Relaxed structures: Ti2InAl

In Ti2InAl, a fraction x of the Ti atoms was replaced by Hf. Every composition used one cell of 8 atoms with 4 of these sites, and the atoms and the lattice relaxed.

Ti2InAl (P4/mmm), relaxed in vdW-DF2 (VASP):
{"group": "P4/mmm", "cell": {"a": 2.957, "c": 8.497}, "sites": [["Al", "1d", 0.5, 0.5, 0.5], ["In", "1c", 0.5, 0.5, 0], ["Ti", "2g", 0, 0, 0.2738]]}

Ti2InAl (P4/mmm), relaxed in r2SCAN+rVV10+SOC (our DFT code):
{"group": "P4/mmm", "cell": {"a": 2.886, "c": 8.317}, "sites": [["Al", "1d", 0.5, 0.5, 0.5], ["In", "1c", 0.5, 0.5, 0], ["Ti", "2g", 0, 0, 0.2687]]}

Ti2InAl (P4/mmm), relaxed in HISS (our DFT code):
{"group": "P4/mmm", "cell": {"a": 2.872, "c": 8.388}, "sites": [["Al", "1d", 0.5, 0.5, 0.5], ["In", "1c", 0.5, 0.5, 0], ["Ti", "2g", 0, 0, 0.2683]]}

HfTi3In2Al2 (I4mm), relaxed in PBEsol (our DFT code):
{"group": "I4mm", "cell": {"a": 4.116, "c": 16.722}, "sites": [["Al", "4b", 0, 0.5, 0.2529], ["Hf", "2a", 0, 0, 0.134], ["In", "4b", 0, 0.5, 0.497], ["Ti", "2a", 0, 0, 0.3649], ["Ti", "2a", 0, 0, 0.635], ["Ti", "2a", 0, 0, 0.8662]]}

HfTi3In2Al2 (I4mm), relaxed in r2SCAN+rVV10+SOC (our DFT code):
{"group": "I4mm", "cell": {"a": 4.128, "c": 16.83}, "sites": [["Al", "4b", 0, 0.5, 0.2528], ["Hf", "2a", 0, 0, 0.1339], ["In", "4b", 0, 0.5, 0.4972], ["Ti", "2a", 0, 0, 0.3649], ["Ti", "2a", 0, 0, 0.635], ["Ti", "2a", 0, 0, 0.8664]]}

HfTiInAl (I4/mmm), relaxed in PBEsol (our DFT code):
{"group": "I4/mmm", "cell": {"a": 4.159, "c": 16.95}, "sites": [["Al", "4d", 0, 0.5, 0.25], ["Hf", "4e", 0, 0, 0.1335], ["In", "4c", 0, 0.5, 0], ["Ti", "4e", 0, 0, 0.3641]]}

HfTiInAl (I4/mmm), relaxed in vdW-DF2 (VASP):
{"group": "I4/mmm", "cell": {"a": 4.281, "c": 17.467}, "sites": [["Al", "4d", 0, 0.5, 0.25], ["Hf", "4e", 0, 0, 0.1357], ["In", "4c", 0, 0.5, 0], ["Ti", "4e", 0, 0, 0.3612]]}

HfTiInAl (I4/mmm), relaxed in r2SCAN+rVV10+SOC (our DFT code):
{"group": "I4/mmm", "cell": {"a": 4.171, "c": 17.037}, "sites": [["Al", "4d", 0, 0.5, 0.25], ["Hf", "4e", 0, 0, 0.1332], ["In", "4c", 0, 0.5, 0], ["Ti", "4e", 0, 0, 0.364]]}

HfTiInAl (I4/mmm), relaxed in HSE06 (our DFT code):
{"group": "I4/mmm", "cell": {"a": 4.193, "c": 17.139}, "sites": [["Al", "4d", 0, 0.5, 0.25], ["Hf", "4e", 0, 0, 0.1331], ["In", "4c", 0, 0.5, 0], ["Ti", "4e", 0, 0, 0.3634]]}

HfTiInAl (I4/mmm), relaxed in HISS (our DFT code):
{"group": "I4/mmm", "cell": {"a": 4.179, "c": 17.201}, "sites": [["Al", "4d", 0, 0.5, 0.25], ["Hf", "4e", 0, 0, 0.1322], ["In", "4c", 0, 0.5, 0], ["Ti", "4e", 0, 0, 0.364]]}

Hf3TiIn2Al2 (I4mm), relaxed in PBEsol (our DFT code):
{"group": "I4mm", "cell": {"a": 4.212, "c": 17.073}, "sites": [["Al", "4b", 0, 0.5, 0.2523], ["Hf", "2a", 0, 0, 0.1339], ["Hf", "2a", 0, 0, 0.6353], ["Hf", "2a", 0, 0, 0.8659], ["In", "4b", 0, 0.5, 0.4977], ["Ti", "2a", 0, 0, 0.3648]]}

Hf3TiIn2Al2 (I4mm), relaxed in r2SCAN+rVV10+SOC (our DFT code):
{"group": "I4mm", "cell": {"a": 4.224, "c": 17.146}, "sites": [["Al", "4b", 0, 0.5, 0.2522], ["Hf", "2a", 0, 0, 0.1336], ["Hf", "2a", 0, 0, 0.6353], ["Hf", "2a", 0, 0, 0.8661], ["In", "4b", 0, 0.5, 0.4978], ["Ti", "2a", 0, 0, 0.3649]]}

Hf2InAl (P4/mmm), relaxed in r2SCAN (our DFT code):
{"group": "P4/mmm", "cell": {"a": 3.031, "c": 8.681}, "sites": [["Al", "1d", 0.5, 0.5, 0.5], ["Hf", "2g", 0, 0, 0.2698], ["In", "1c", 0.5, 0.5, 0]]}

Hf2InAl (P4/mmm), relaxed in PBEsol (our DFT code):
{"group": "P4/mmm", "cell": {"a": 3.012, "c": 8.608}, "sites": [["Al", "1d", 0.5, 0.5, 0.5], ["Hf", "2g", 0, 0, 0.2694], ["In", "1c", 0.5, 0.5, 0]]}

Hf2InAl (P4/mmm), relaxed in vdW-DF2 (VASP):
{"group": "P4/mmm", "cell": {"a": 3.108, "c": 8.864}, "sites": [["Al", "1d", 0.5, 0.5, 0.5], ["Hf", "2g", 0, 0, 0.2749], ["In", "1c", 0.5, 0.5, 0]]}

Hf2InAl (P4/mmm), relaxed in r2SCAN+rVV10+SOC (our DFT code):
{"group": "P4/mmm", "cell": {"a": 3.02, "c": 8.635}, "sites": [["Al", "1d", 0.5, 0.5, 0.5], ["Hf", "2g", 0, 0, 0.2691], ["In", "1c", 0.5, 0.5, 0]]}

Hf2InAl (P4/mmm), relaxed in HSE06 (our DFT code):
{"group": "P4/mmm", "cell": {"a": 3.042, "c": 8.686}, "sites": [["Al", "1d", 0.5, 0.5, 0.5], ["Hf", "2g", 0, 0, 0.2703], ["In", "1c", 0.5, 0.5, 0]]}
